Relaxed structures from a DFT study of Sb on Al's site in AlF3 (R-3c)

They can include metastable forms and reference structures, such as a clean host or a free molecule. Learned potentials proposed many of the starting structures, and made any amorphous part.

A periodic cell (Al15F48Sb, charge +2), relaxed in r2SCAN:
64
Lattice="-4.884 -8.4593 0 -9.768 0 0 -4.884 -2.8198 -8.323" pbc="T T T"
F -14.279 -9.885 -7.278
F -11.135 -8.171 -7.34
F -16.072 -8.068 -7.276
F -13.602 -7.422 -7.276
F -6.893 -5.56 -7.341
F -11.271 -3.189 -7.337
F -9.146 -9.868 -7.236
F -8.751 -7.373 -7.245
F -11.774 -5.658 -7.238
F -13.736 -4.067 -7.242
F -8.778 -3.891 -7.236
F -6.42 -2.992 -7.245
Al -14.65 -8.459 -6.24
Al -9.791 -8.342 -6.159
Al -12.094 -4.266 -6.159
Al -7.412 -4.311 -6.159
F -10.776 -9.537 -5.253
F -5.882 -4.568 -5.259
F -12.637 -2.812 -5.258
F -15.694 -9.5 -5.206
F -13.227 -8.842 -5.203
F -15.031 -7.036 -5.202
F -10.33 -6.986 -5.192
F -8.315 -5.454 -5.19
F -13.162 -5.288 -5.155
F -10.651 -4.476 -5.19
F -7.76 -2.877 -5.151
F -8.376 -8.755 -5.15
Al -14.65 -5.639 -4.163
Al -9.766 -5.639 -4.163
Al -12.208 -1.41 -4.163
Al -7.324 -1.41 -4.163
F -11.772 -8.402 -3.174
F -6.369 -5.991 -3.17
F -11.156 -2.524 -3.175
F -6.895 -8.467 -3.068
F -8.881 -6.803 -3.136
F -13.65 -6.711 -3.066
F -11.216 -5.825 -3.136
F -9.202 -4.293 -3.133
F -4.501 -4.243 -3.123
F -6.304 -2.437 -3.122
F -3.838 -1.779 -3.119
F -8.756 -1.742 -3.073
Al -12.119 -6.969 -2.167
Al -7.438 -7.013 -2.167
Al -9.74 -2.937 -2.167
Al -4.881 -2.82 -2.086
F -13.112 -8.287 -1.081
F -10.754 -7.389 -1.089
F -5.795 -7.213 -1.083
F -7.758 -5.621 -1.088
F -10.781 -3.906 -1.081
F -10.386 -1.411 -1.089
F -8.261 -8.09 -0.988
F -12.638 -5.72 -0.985
F -5.93 -3.857 -1.049
F -3.46 -3.212 -1.05
F -8.396 -3.108 -0.985
F -5.253 -1.394 -1.047
Al -12.207 -4.229 -0.001
Al -7.324 -4.23 -0.001
Sb -9.767 -0.001 0
Al -4.881 0 -0.001

A periodic cell (Al15F48Sb), relaxed in r2SCAN:
64
Lattice="-4.884 -8.4593 0 -9.768 0 0 -4.884 -2.8198 -8.323" pbc="T T T"
Al -14.628 -11.262 -8.321
F -16.082 -8.102 -7.254
F -11.179 -8.141 -7.324
F -13.629 -7.396 -7.257
F -6.888 -5.612 -7.325
F -11.222 -3.164 -7.315
F -14.241 -9.878 -7.248
F -8.747 -7.326 -7.236
F -11.735 -5.677 -7.236
F -8.81 -3.916 -7.242
F -9.123 -9.758 -7.137
F -13.655 -4.15 -7.127
F -6.518 -3.021 -7.141
Al -14.651 -8.456 -6.231
Al -9.771 -8.404 -6.196
Al -12.155 -4.256 -6.19
Al -7.366 -4.259 -6.198
F -12.644 -2.786 -5.251
F -10.796 -9.556 -5.249
F -15.687 -9.485 -5.192
F -13.238 -8.839 -5.195
F -15.024 -7.04 -5.197
F -10.28 -7.011 -5.214
F -8.317 -5.398 -5.216
F -5.856 -4.571 -5.247
F -10.693 -4.507 -5.212
F -8.37 -8.711 -5.073
F -13.114 -5.311 -5.059
F -7.805 -2.895 -5.073
Al -7.324 -9.862 -4.152
Al -9.763 -5.641 -4.189
Al -7.331 -1.412 -4.153
Al -14.642 -5.642 -4.149
F -11.693 -8.374 -3.28
F -6.434 -5.941 -3.28
F -11.172 -2.608 -3.286
F -8.843 -6.778 -3.152
F -9.24 -4.275 -3.151
F -6.879 -8.465 -3.051
F -11.206 -5.872 -3.145
F -4.507 -4.244 -3.093
F -6.301 -2.43 -3.101
F -3.832 -1.786 -3.096
F -8.768 -1.731 -3.059
F -13.656 -6.728 -3.048
Al -12.09 -7.028 -2.134
Al -7.403 -6.959 -2.139
Al -9.807 -2.936 -2.142
Al -4.884 -2.817 -2.068
F -12.759 -8.324 -1.154
F -5.948 -6.894 -1.155
F -10.604 -1.71 -1.167
F -10.606 -7.303 -1.109
F -7.9 -5.532 -1.117
F -10.797 -4.082 -1.126
F -5.944 -3.853 -1.052
F -5.253 -1.38 -1.052
F -8.25 -8.079 -0.985
F -12.644 -5.734 -0.982
F -3.458 -3.217 -1.047
F -8.416 -3.103 -0.982
Sb -14.646 -8.468 -0.138
Al -12.206 -4.257 -0.001
Al -7.35 -4.216 0.001

A periodic cell (Al15F48Sb, charge -2), relaxed in r2SCAN:
64
Lattice="-4.884 -8.4593 0 -9.768 0 0 -4.884 -2.8198 -8.323" pbc="T T T"
Al -12.092 -7.065 -8.311
Al -7.295 -7.007 -8.296
Al -9.756 -2.821 -8.317
F -14.287 -9.881 -7.258
F -11.123 -8.187 -7.309
F -16.032 -8.048 -7.254
F -13.553 -7.412 -7.3
F -11.238 -3.19 -7.331
F -9.052 -9.751 -7.219
F -8.7 -7.272 -7.215
F -11.506 -5.764 -7.202
F -6.893 -5.563 -7.241
F -13.501 -4.489 -7.22
F -8.939 -3.984 -7.209
F -6.952 -2.664 -6.993
Al -9.677 -8.503 -6.267
Al -14.599 -8.448 -6.258
Al -12.126 -4.308 -6.234
Al -7.402 -4.117 -6.209
F -13.16 -8.831 -5.264
F -5.832 -4.513 -5.285
F -10.72 -9.552 -5.184
F -15.631 -9.489 -5.216
F -10.165 -7.056 -5.196
F -14.976 -7.022 -5.236
F -8.305 -5.319 -5.181
F -10.7 -4.522 -5.175
F -12.589 -2.837 -5.245
F -8.3 -8.737 -5.107
F -13.059 -5.344 -5.046
F -7.835 -2.956 -4.875
Al -12.154 -9.86 -4.173
Al -14.625 -5.601 -4.2
Al -12.172 -1.424 -4.18
Al -9.746 -5.631 -4.15
F -6.367 -5.921 -3.276
F -11.724 -8.381 -3.226
F -6.902 -8.43 -3.187
F -4.473 -4.199 -3.168
F -11.126 -2.505 -3.212
F -13.658 -6.665 -3.09
F -8.756 -6.698 -3.136
F -11.183 -5.951 -3.108
F -9.332 -4.223 -3.068
F -6.266 -2.418 -3.07
F -3.824 -1.786 -3.144
F -8.702 -1.649 -3.145
Al -12.206 -7.047 -2.069
Al -7.306 -7.02 -2.133
Al -4.833 -2.812 -2.084
Al -9.69 -2.725 -2.055
F -5.808 -7.304 -1.312
F -13.076 -8.209 -1.139
F -7.663 -5.594 -1.089
F -5.808 -3.914 -1.06
F -3.468 -3.288 -1.075
F -8.175 -3.201 -1.069
F -5.23 -1.395 -1.068
F -8.432 -7.896 -1.046
F -10.761 -7.379 -1.042
F -12.56 -5.635 -1.003
F -10.732 -3.861 -0.997
F -2.17 -1.292 -0.962
Sb -10.086 -0.725 -0.346

A periodic cell (Al15F48Sb, charge -4), relaxed in r2SCAN:
64
Lattice="-4.884 -8.4593 0 -9.768 0 0 -4.884 -2.8198 -8.323" pbc="T T T"
Al -9.879 -2.842 -8.267
Sb -18.756 -10.507 -7.801
F -7.064 -5.49 -7.365
F -14.395 -9.865 -7.264
F -11.241 -8.081 -7.313
F -13.611 -7.51 -7.287
F -8.749 -7.311 -7.299
F -11.853 -5.679 -7.275
F -11.232 -3.421 -7.3
F -16.984 -9.679 -7.151
F -15.963 -7.675 -7.168
F -8.847 -3.814 -7.185
F -14.175 -5.05 -7.135
F -6.48 -3.013 -7.145
Al -12.785 -4.204 -6.541
Al -9.783 -8.511 -6.312
Al -14.703 -8.449 -6.231
Al -7.337 -4.155 -6.224
F -13.241 -8.889 -5.323
F -10.171 -7.07 -5.259
F -10.812 -9.553 -5.199
F -8.349 -5.287 -5.182
F -10.783 -4.574 -5.194
F -15.66 -9.454 -5.098
F -8.392 -8.75 -5.103
F -14.967 -7.086 -5.083
F -5.936 -4.603 -5.127
F -12.675 -2.866 -5.131
F -7.778 -2.856 -5.051
F -13.181 -5.259 -4.987
Al -9.883 -5.611 -4.164
Al -2.485 -1.433 -4.176
Al -12.24 -9.815 -4.149
Al -4.885 -5.653 -4.088
F -11.844 -8.238 -3.463
F -8.851 -1.727 -3.254
F -6.399 -5.971 -3.165
F -11.268 -2.522 -3.166
F -7.007 -8.479 -3.096
F -8.795 -6.695 -3.138
F -11.214 -5.999 -3.084
F -9.383 -4.194 -3.098
F -4.55 -4.222 -3.064
F -6.345 -2.405 -3.074
F -3.933 -1.755 -3.123
F -13.747 -6.728 -2.943
Al -7.398 -7.047 -2.051
Al -4.921 -2.804 -2.066
Al -9.805 -2.712 -2.073
Al -12.419 -7.353 -1.835
F -7.584 -0.627 -1.459
F -10.292 -1.354 -1.202
F -7.886 -5.56 -1.101
F -12.493 -5.524 -1.081
F -8.33 -3.158 -1.113
F -3.465 -3.148 -1.098
F -8.448 -8.084 -1.001
F -10.772 -7.395 -1.049
F -6.061 -7.219 -1.045
F -5.926 -3.881 -1.04
F -10.763 -3.824 -1.034
F -5.224 -1.448 -1.001
Al -7.39 -4.207 -0.017
Al -2.43 -4.152 -0.018

A periodic cell (Al15F48Sb, charge -1, atomic moments summing to 0.6 μB), relaxed in r2SCAN:
64
Lattice="-4.884 -8.4593 0 -9.768 0 0 -4.884 -2.8198 -8.323" pbc="T T T"
Al -14.621 -11.262 -8.317
Al -17.092 -7.075 -8.312
Al -12.233 -7.038 -8.315
F -11.211 -8.132 -7.294
F -6.887 -5.653 -7.283
F -13.56 -4.288 -7.256
F -11.181 -3.143 -7.279
F -14.216 -9.878 -7.238
F -9.011 -9.607 -7.233
F -16.092 -8.122 -7.241
F -13.64 -7.383 -7.247
F -8.768 -7.236 -7.237
F -11.653 -5.709 -7.236
F -8.88 -3.981 -7.246
F -6.714 -3.007 -7.229
Al -14.65 -8.46 -6.228
Al -9.751 -8.422 -6.238
Al -12.175 -4.259 -6.239
Al -7.369 -4.239 -6.235
F -5.858 -4.561 -5.253
F -12.651 -2.794 -5.254
F -10.786 -9.553 -5.24
F -15.681 -9.495 -5.186
F -13.239 -8.832 -5.181
F -15.031 -7.047 -5.186
F -10.256 -7.034 -5.21
F -8.319 -5.37 -5.212
F -10.728 -4.522 -5.208
F -8.361 -8.702 -5.068
F -13.123 -5.316 -5.072
F -7.817 -2.894 -5.064
Al -7.333 -9.859 -4.158
Al -14.637 -5.636 -4.157
Al -9.767 -5.643 -4.205
Al -7.332 -1.423 -4.152
F -6.413 -5.939 -3.262
F -11.188 -2.58 -3.253
F -11.722 -8.403 -3.234
F -8.822 -6.756 -3.163
F -11.202 -5.903 -3.156
F -9.28 -4.268 -3.159
F -4.497 -4.236 -3.1
F -6.301 -2.446 -3.103
F -8.77 -1.766 -3.051
F -3.849 -1.783 -3.108
F -6.901 -8.451 -3.049
F -13.63 -6.71 -3.044
Al -12.072 -7.029 -2.095
Al -7.404 -6.941 -2.112
Al -9.827 -2.948 -2.103
Al -4.882 -2.818 -2.065
F -10.522 -7.242 -1.12
F -7.977 -5.504 -1.12
F -10.784 -4.176 -1.125
F -5.936 -3.871 -1.058
F -3.442 -3.201 -1.06
F -5.27 -1.373 -1.067
F -12.568 -8.261 -0.969
F -8.262 -8.098 -1.005
F -6.046 -6.757 -1.034
F -12.647 -5.699 -1.002
F -8.395 -3.12 -0.999
F -10.676 -1.889 -1.003
Sb -14.64 -8.472 -0.407

A periodic cell (Al15F48Sb, charge +1, atomic moments summing to 0.9 μB), relaxed in r2SCAN:
64
Lattice="-4.884 -8.4593 0 -9.768 0 0 -4.884 -2.8198 -8.323" pbc="T T T"
F -14.265 -9.889 -7.274
F -11.147 -8.172 -7.344
F -16.076 -8.084 -7.273
F -13.608 -7.418 -7.277
F -6.886 -5.573 -7.345
F -11.263 -3.186 -7.347
F -9.101 -9.777 -7.183
F -8.745 -7.329 -7.236
F -11.735 -5.686 -7.236
F -13.677 -4.155 -7.184
F -8.816 -3.917 -7.237
F -6.522 -2.994 -7.176
Al -14.648 -8.463 -6.246
Al -9.773 -8.375 -6.184
Al -12.126 -4.272 -6.185
Al -7.399 -4.284 -6.182
F -10.784 -9.554 -5.26
F -5.87 -4.569 -5.262
F -12.641 -2.805 -5.264
F -15.687 -9.502 -5.209
F -13.229 -8.845 -5.211
F -15.028 -7.042 -5.213
F -10.307 -7.006 -5.2
F -8.317 -5.433 -5.201
F -10.673 -4.494 -5.202
F -8.367 -8.725 -5.112
F -13.133 -5.311 -5.11
F -7.799 -2.894 -5.105
Al -14.648 -5.643 -4.167
Al -9.766 -5.644 -4.168
Al -12.207 -1.414 -4.168
Al -7.324 -1.415 -4.165
F -11.735 -8.395 -3.224
F -6.4 -5.974 -3.229
F -11.164 -2.565 -3.228
F -6.889 -8.481 -3.071
F -8.858 -6.793 -3.134
F -13.661 -6.719 -3.072
F -11.216 -5.855 -3.135
F -9.223 -4.283 -3.136
F -4.501 -4.246 -3.119
F -6.302 -2.444 -3.12
F -3.841 -1.786 -3.124
F -8.749 -1.732 -3.069
Al -7.405 -7.011 -2.152
Al -9.761 -2.917 -2.151
Al -12.132 -7.004 -2.149
Al -4.88 -2.824 -2.087
F -5.852 -7.12 -1.154
F -13.001 -8.29 -1.147
F -10.709 -7.366 -1.099
F -7.799 -5.598 -1.1
F -10.786 -3.968 -1.099
F -5.923 -3.868 -1.056
F -3.452 -3.203 -1.059
F -10.445 -1.523 -1.149
F -5.262 -1.396 -1.061
F -8.262 -8.098 -0.987
F -12.644 -5.715 -0.988
F -8.388 -3.116 -0.989
Al -12.207 -4.235 -0.004
Al -7.324 -4.234 -0.005
Sb -9.769 -0.006 -0.012
Al -4.88 -0.003 -0.006

A periodic cell (Al15F48Sb, charge -1, atomic moments summing to 0.6 μB), relaxed in r2SCAN:
64
Lattice="-4.884 -8.4593 0 -9.768 0 0 -4.884 -2.8198 -8.323" pbc="T T T"
Al -14.644 -11.261 -8.315
Al -12.15 -7.06 -8.313
Al -7.304 -7.025 -8.301
F -11.159 -8.165 -7.318
F -16.037 -8.079 -7.274
F -13.595 -7.396 -7.29
F -11.228 -3.182 -7.312
F -14.241 -9.877 -7.24
F -9.143 -9.802 -7.235
F -8.716 -7.326 -7.241
F -11.666 -5.705 -7.229
F -6.878 -5.622 -7.228
F -8.829 -3.906 -7.227
F -13.646 -4.269 -7.093
F -6.536 -2.987 -7.057
Al -9.704 -8.513 -6.281
Al -14.618 -8.445 -6.242
Al -12.165 -4.274 -6.206
Al -7.366 -4.211 -6.179
F -10.743 -9.556 -5.212
F -15.639 -9.492 -5.201
F -13.183 -8.808 -5.225
F -10.194 -7.065 -5.232
F -15.004 -7.031 -5.208
F -8.312 -5.351 -5.187
F -5.856 -4.561 -5.207
F -10.7 -4.537 -5.211
F -12.583 -2.828 -5.198
F -8.319 -8.761 -5.131
F -13.083 -5.348 -5.046
F -7.812 -2.877 -5.035
Al -17.065 -9.863 -4.164
Al -12.156 -9.848 -4.172
Al -9.764 -5.666 -4.194
Al -14.624 -5.625 -4.153
F -11.698 -8.378 -3.236
F -6.898 -8.412 -3.169
F -6.38 -5.921 -3.233
F -11.105 -2.49 -3.196
F -13.653 -6.698 -3.067
F -8.8 -6.731 -3.147
F -11.192 -5.917 -3.142
F -9.293 -4.265 -3.126
F -4.466 -4.217 -3.118
F -6.275 -2.43 -3.093
F -3.813 -1.777 -3.106
F -8.704 -1.704 -3.122
Al -12.146 -7.019 -2.098
Al -7.357 -6.992 -2.137
Al -9.698 -2.849 -2.125
Al -4.849 -2.809 -2.07
F -5.874 -7.215 -1.242
F -12.951 -8.204 -1.148
F -10.695 -7.324 -1.06
F -7.755 -5.567 -1.1
F -5.25 -1.382 -1.053
F -8.38 -7.957 -1.027
F -12.555 -5.622 -1.032
F -5.869 -3.878 -1.049
F -10.733 -3.837 -1.016
F -8.262 -3.158 -1.042
F -3.482 -3.244 -1.03
F -1.989 -1.319 -0.985
Sb -9.993 -0.576 -0.405

A periodic cell (Al15F48Sb, charge -1, atomic moments summing to 0.6 μB), relaxed in r2SCAN:
64
Lattice="-4.884 -8.4593 0 -9.768 0 0 -4.884 -2.8198 -8.323" pbc="T T T"
Sb -9.851 -10.992 -8.046
F -11.117 -8.12 -7.356
F -6.879 -3.127 -7.366
F -14.281 -9.896 -7.261
F -16.065 -8.049 -7.309
F -13.607 -7.413 -7.275
F -8.784 -7.155 -7.26
F -6.924 -5.613 -7.321
F -11.302 -3.145 -7.327
F -11.736 -5.677 -7.243
F -9.015 -4.005 -7.22
F -8.458 -9.457 -7.138
F -13.686 -4.185 -7.108
Al -14.672 -8.447 -6.268
Al -9.654 -8.413 -6.249
Al -12.202 -4.251 -6.206
Al -7.48 -4.28 -6.238
F -10.766 -9.524 -5.254
F -5.915 -4.54 -5.302
F -15.722 -9.457 -5.225
F -13.251 -8.83 -5.238
F -15.053 -7.02 -5.245
F -10.259 -7.016 -5.227
F -8.361 -5.38 -5.181
F -10.752 -4.513 -5.206
F -12.674 -2.779 -5.229
F -13.147 -5.311 -5.065
F -7.817 -2.873 -5.124
F -8.391 -8.632 -4.959
Al -12.219 -9.853 -4.187
Al -9.814 -5.637 -4.166
Al -4.927 -5.619 -4.191
Al -7.336 -9.841 -4.146
F -11.74 -8.374 -3.28
F -6.476 -5.928 -3.316
F -11.189 -2.562 -3.288
F -11.254 -5.899 -3.15
F -6.892 -8.456 -3.056
F -13.711 -6.697 -3.107
F -8.866 -6.737 -3.119
F -9.32 -4.238 -3.139
F -4.547 -4.218 -3.14
F -6.319 -2.434 -3.14
F -3.866 -1.761 -3.109
F -8.761 -1.731 -3.115
Al -12.191 -7.026 -2.13
Al -7.405 -6.982 -2.135
Al -9.817 -2.83 -2.102
Al -4.905 -2.798 -2.096
F -12.917 -8.225 -1.157
F -5.932 -6.943 -1.216
F -10.547 -1.613 -1.159
F -10.692 -7.296 -1.099
F -12.688 -5.623 -1.073
F -7.875 -5.551 -1.103
F -10.807 -4.023 -1.128
F -5.93 -3.854 -1.075
F -3.469 -3.152 -1.089
F -5.331 -1.372 -1.09
F -8.347 -8.082 -1.025
F -8.38 -3.119 -1.011
Al -9.825 -8.452 -0.012
Al -7.332 -4.211 -0.014
Al -2.46 -4.211 -0.036

A periodic cell (Al15F48Sb, charge -3, atomic moments summing to 0.6 μB), relaxed in r2SCAN:
64
Lattice="-4.884 -8.4593 0 -9.768 0 0 -4.884 -2.8198 -8.323" pbc="T T T"
Al -7.318 -6.985 -8.301
Sb -14.091 -3.852 -8.051
F -14.2 -9.859 -7.273
F -11.091 -8.148 -7.325
F -16.034 -8.025 -7.274
F -11.669 -5.731 -7.269
F -7.153 -5.538 -7.293
F -11.134 -3.053 -7.287
F -9.111 -9.782 -7.16
F -13.438 -7.608 -7.235
F -8.721 -7.34 -7.232
F -14.62 -5.644 -7.184
F -8.906 -3.888 -7.219
F -6.677 -2.881 -7.097
Al -14.628 -8.434 -6.252
Al -12.202 -4.193 -6.312
Al -9.719 -8.501 -6.239
Al -7.403 -4.124 -6.215
F -15.708 -9.485 -5.315
F -10.828 -9.514 -5.176
F -15.028 -7.069 -5.155
F -10.163 -7.04 -5.178
F -8.331 -5.28 -5.176
F -10.764 -4.572 -5.25
F -5.939 -4.508 -5.178
F -12.661 -2.783 -5.223
F -13.272 -8.818 -5.13
F -8.361 -8.737 -5.066
F -13.156 -5.262 -5.131
F -7.889 -2.84 -4.983
Al -4.878 -5.6 -4.201
Al -12.175 -1.417 -4.177
Al -12.243 -9.839 -4.097
Al -9.736 -5.592 -4.133
F -11.053 -2.595 -3.472
F -11.731 -8.378 -3.177
F -6.851 -8.427 -3.23
F -6.332 -5.92 -3.207
F -4.478 -4.18 -3.154
F -8.713 -6.691 -3.104
F -13.607 -6.632 -3.12
F -11.19 -5.917 -3.139
F -9.362 -4.199 -3.103
F -6.305 -2.421 -3.082
F -3.818 -1.764 -3.092
F -8.771 -1.632 -2.994
Al -7.199 -7.088 -2.068
Al -12.159 -6.973 -2.077
Al -4.873 -2.797 -2.079
Al -9.926 -2.625 -1.948
F -1.54 -1.66 -1.431
F -5.77 -7.29 -1.202
F -8.295 -8.147 -1.063
F -10.614 -7.271 -1.105
F -10.78 -3.972 -1.055
F -5.864 -3.899 -1.078
F -8.296 -3.359 -1.118
F -5.296 -1.372 -1.058
F -12.908 -8.055 -1.031
F -7.701 -5.702 -1.038
F -12.593 -5.581 -1.027
F -3.514 -3.211 -1.042
Al -9.722 -8.41 -0.025
Al -7.266 -4.289 -0.02

A periodic cell (Al37F114Sb, charge +2), relaxed in r2SCAN:
152
Lattice="0 0 -12.4844 7.326 9.8692 4.1615 12.21 -1.4099 -4.1615" pbc="T T T"
F 12.82 0.002 -15.561
Al 12.183 1.541 -14.461
F 11.2 0.339 -13.563
F 6.307 0.327 -13.534
F 8.757 1.042 -13.537
F 13.61 1.089 -13.496
F 11.722 2.891 -13.478
Al 4.888 -0.003 -12.485
Al 9.756 0.003 -12.468
Al 12.209 4.286 -12.436
F 10.786 -1.056 -11.45
F 3.385 -0.358 -11.47
F 10.201 1.419 -11.458
F 8.332 3.123 -11.472
F 5.89 3.884 -11.473
F 8.326 -0.35 -11.443
F 5.265 1.402 -11.448
F 13.216 3.174 -11.434
F 10.772 3.927 -11.412
F 15.667 3.923 -11.432
F 12.648 5.671 -11.413
F 15.671 7.388 -11.42
F 18.007 8.282 -11.402
Al 4.867 2.834 -10.42
Al 9.757 2.827 -10.41
Al 14.653 2.833 -10.397
Al 12.214 7.071 -10.387
Al 16.994 6.962 -10.3
F 2.019 0.002 -9.403
F 6.869 0.014 -9.396
F 11.805 -0.001 -9.356
F 3.849 1.765 -9.375
F 8.743 1.754 -9.373
F 6.296 2.511 -9.393
F 11.186 2.483 -9.364
F 4.455 4.244 -9.374
F 9.32 4.251 -9.376
F 6.321 5.988 -9.388
F 11.174 6.01 -9.358
F 11.768 8.473 -9.357
F 13.656 1.744 -9.347
F 14.197 4.215 -9.336
F 16.056 5.888 -9.317
F 13.635 6.71 -9.335
F 8.708 6.759 -9.338
F 16.672 8.423 -9.334
Al 7.277 1.437 -8.371
Al 2.451 1.419 -8.306
Al 12.207 1.422 -8.34
Al 4.88 5.638 -8.324
Al 9.768 5.635 -8.322
Al 14.604 5.612 -8.275
Sb 7.324 9.867 -8.318
F 3.454 0.325 -7.298
F 8.242 0.318 -7.33
F 1.018 1.056 -7.289
F 5.864 1.091 -7.311
F 10.746 1.051 -7.312
F 2.86 2.832 -7.28
F 7.744 2.826 -7.311
F 12.607 2.805 -7.27
F 15.633 4.546 -7.251
F 5.908 4.608 -7.288
F 10.762 4.57 -7.272
F 8.338 5.324 -7.289
F 13.184 5.298 -7.252
F 15.062 7.038 -7.272
F 5.323 7.117 -7.308
F 10.186 7.058 -7.257
F 13.188 8.786 -7.27
F 13.218 0.339 -7.242
F 8.244 8.634 -7.24
Al 9.64 0.042 -6.347
Al 7.347 4.237 -6.259
Al 0 0 -6.242
Al 4.896 0.006 -6.249
Al 12.189 4.222 -6.225
Al 14.641 8.454 -6.236
Al 9.895 8.417 -6.138
F 6.348 -0.327 -5.215
F 11.292 -0.176 -5.244
F 14.213 1.342 -5.176
F 4.474 1.421 -5.213
F 9.351 1.401 -5.227
F 11.198 3.135 -5.196
F 6.353 3.161 -5.233
F 3.904 3.914 -5.234
F 8.774 3.889 -5.213
F 13.628 3.851 -5.197
F 11.792 5.633 -5.174
F 16.676 5.627 -5.204
F 6.93 5.654 -5.214
F 8.79 7.408 -5.172
F 13.672 7.368 -5.174
F 18.518 7.403 -5.195
F 6.318 8.12 -5.241
F 11.294 8.141 -5.155
F 16.082 8.135 -5.187
Al 4.933 2.848 -4.21
Al 9.769 2.824 -4.162
Al 14.656 2.821 -4.161
Al 17.085 7.04 -4.178
Al 7.329 7.038 -4.145
Al 12.259 7.022 -4.114
F 2.864 0.037 -3.15
F 3.481 2.573 -3.169
F 7.767 -0.014 -3.127
F 5.901 1.749 -3.15
F 10.828 1.7 -3.147
F 8.363 2.449 -3.127
F 13.215 2.471 -3.097
F 5.339 4.245 -3.149
F 10.216 4.208 -3.109
F 15.08 4.216 -3.111
F 13.239 5.949 -3.091
F 8.349 5.976 -3.12
F 5.88 6.715 -3.137
F 10.793 6.705 -3.112
F 15.686 6.695 -3.11
F 12.667 8.446 -3.089
F 7.732 8.46 -3.128
F 17.517 8.457 -3.082
Al 2.543 1.499 -2.186
Al 7.322 1.388 -2.098
Al 4.883 5.627 -2.088
Al 9.779 5.632 -2.075
Al 14.669 5.625 -2.064
F 1.529 0.18 -1.083
F 3.864 1.071 -1.064
F 6.887 2.788 -1.072
F 3.869 4.536 -1.053
F 8.764 4.532 -1.073
F 6.32 5.285 -1.051
F 13.646 4.575 -1.012
F 11.203 5.336 -1.013
F 16.106 5.31 -1.035
F 9.335 7.041 -1.026
F 14.27 7.057 -1.036
F 11.209 8.809 -1.041
F 16.151 8.817 -1.015
F 8.749 9.516 -1.033
Al 7.327 4.174 -0.048
Al 9.78 8.456 -0.017
Al 14.648 8.462 0
F 3.43 3.149 1.035
F 7.814 5.569 0.993
F 5.926 7.37 1.011
F 13.228 8.133 1.05
F 10.778 7.418 1.053
F 8.337 8.121 1.079
Al 7.353 6.918 1.976
F 6.717 8.458 3.077
